Relaxed structures: HfTiO4

Hydrostatic pressure was applied to HfTiO4. The atoms and the lattice relaxed at each pressure.

HfTiO4 (Pmmn), unstable to distortion according to a learned potential, relaxed in PBE (VASP):
{"group": "Pmmn", "origin": 2, "cell": {"a": 3.465, "b": 3.537, "c": 10.48}, "sites": [["Hf", "2a", 0.25, 0.25, 0.8706], ["O", "2b", 0.25, 0.75, 0.032], ["O", "2b", 0.25, 0.75, 0.294], ["O", "2b", 0.25, 0.75, 0.5406], ["O", "2b", 0.25, 0.75, 0.7781], ["Ti", "2a", 0.25, 0.25, 0.3762]]}

HfTiO4 (Pmmn), at 5 GPa, relaxed in PBE (VASP):
{"group": "Pmmn", "origin": 2, "cell": {"a": 3.458, "b": 3.499, "c": 10.289}, "sites": [["Hf", "2a", 0.25, 0.25, 0.8708], ["O", "2b", 0.25, 0.75, 0.0293], ["O", "2b", 0.25, 0.75, 0.2917], ["O", "2b", 0.25, 0.75, 0.5362], ["O", "2b", 0.25, 0.75, 0.7744], ["Ti", "2a", 0.25, 0.25, 0.3779]]}

HfTiO4 (Pmmn), at 10 GPa, relaxed in PBE (VASP):
{"group": "Pmmn", "origin": 2, "cell": {"a": 3.442, "b": 3.475, "c": 10.15}, "sites": [["Hf", "2a", 0.25, 0.25, 0.8706], ["O", "2b", 0.25, 0.75, 0.0271], ["O", "2b", 0.25, 0.75, 0.2897], ["O", "2b", 0.25, 0.75, 0.5333], ["O", "2b", 0.25, 0.75, 0.7717], ["Ti", "2a", 0.25, 0.25, 0.3785]]}

HfTiO4 (Pmmn), at 15 GPa, relaxed in PBE (VASP):
{"group": "Pmmn", "origin": 2, "cell": {"a": 3.425, "b": 3.455, "c": 10.037}, "sites": [["Hf", "2a", 0.25, 0.25, 0.8705], ["O", "2b", 0.25, 0.75, 0.0252], ["O", "2b", 0.25, 0.75, 0.2879], ["O", "2b", 0.25, 0.75, 0.531], ["O", "2b", 0.25, 0.75, 0.7695], ["Ti", "2a", 0.25, 0.25, 0.3788]]}

HfTiO4 (Pmmn), at 20 GPa, relaxed in PBE (VASP):
{"group": "Pmmn", "origin": 2, "cell": {"a": 3.409, "b": 3.437, "c": 9.942}, "sites": [["Hf", "2a", 0.25, 0.25, 0.8704], ["O", "2b", 0.25, 0.75, 0.0235], ["O", "2b", 0.25, 0.75, 0.2864], ["O", "2b", 0.25, 0.75, 0.529], ["O", "2b", 0.25, 0.75, 0.7676], ["Ti", "2a", 0.25, 0.25, 0.3791]]}
